PbTiSe3 (P-1)

PbTiSe3 was built from BaHfSe3 (P-1) by replacing Ba by Pb, then replacing Hf by Ti.

We optimised the atoms and lattice with plane-wave r2SCAN, keeping the symmetry. For comparison we relaxed it with PBEsol and the machine-learned potential PET-MAD-S 1.6.

Computing times, on virtual CPUs of a shared AMD EPYC server
Method | k-points | One run
r2SCAN | 5×5×5 | 1.8 min on 1 CPU
PBEsol | 5×5×5 | 83 s on 1 CPU
HSE06 | 5×5×5 | 80 s on 8 CPUs
PET-MAD-S 1.6 | n/a | under 1 s on 1 CPU
One run is the wall time to compute the 10-atom cell from scratch, at fixed geometry with those k-points, plus any analysis of its bands, orbitals and charges, which differs between methods.

A machine-learned potential finds that this structure, once disturbed, distorts and gains at least 5 meV per atom. The density of states is a broadened average over interpolated bands, and can be 20% or more from the value at the Fermi level itself.

Property | Method and value
Formation energy (eV/atom) | r2SCAN gives −0.943, PBEsol gives −0.795, PET-MAD-S 1.6 gives −0.960
Volume per atom (Å³) | r2SCAN gives 25.93, PBEsol gives 24.08, PET-MAD-S 1.6 gives 26.22
Bulk modulus (GPa) | PBEsol gives 36, PET-MAD-S 1.6 gives 28
Density of states within 0.4 eV of E_F (states/eV per atom) | r2SCAN gives 0.27, PBEsol gives 0.31

It has no band gap in r2SCAN, and the states at the Fermi level are mainly Se p and Ti d.

At 0 K, r2SCAN finds it unstable, with imaginary vibration at the zone centre (down to 129i cm⁻¹), though PBEsol finds no imaginary vibration at the zone centre.

The crystal is triclinic (P-1). Its primitive cell in POSCAR format:
PbTiSe3
1.0
6.1043 -0.0587 0.1184
-0.022 6.9454 -0.1661
1.1748 3.2606 6.0605
Se Pb Ti
6 2 2
Direct
0.2064 0.0774 0.2487
0.7936 0.9226 0.7513
0.2283 0.6701 0.0662
0.7717 0.3299 0.9338
0.3202 0.2297 0.6761
0.6798 0.7703 0.3239
0.192 0.6522 0.6603
0.808 0.3478 0.3397
0 0 0
0.5 0 0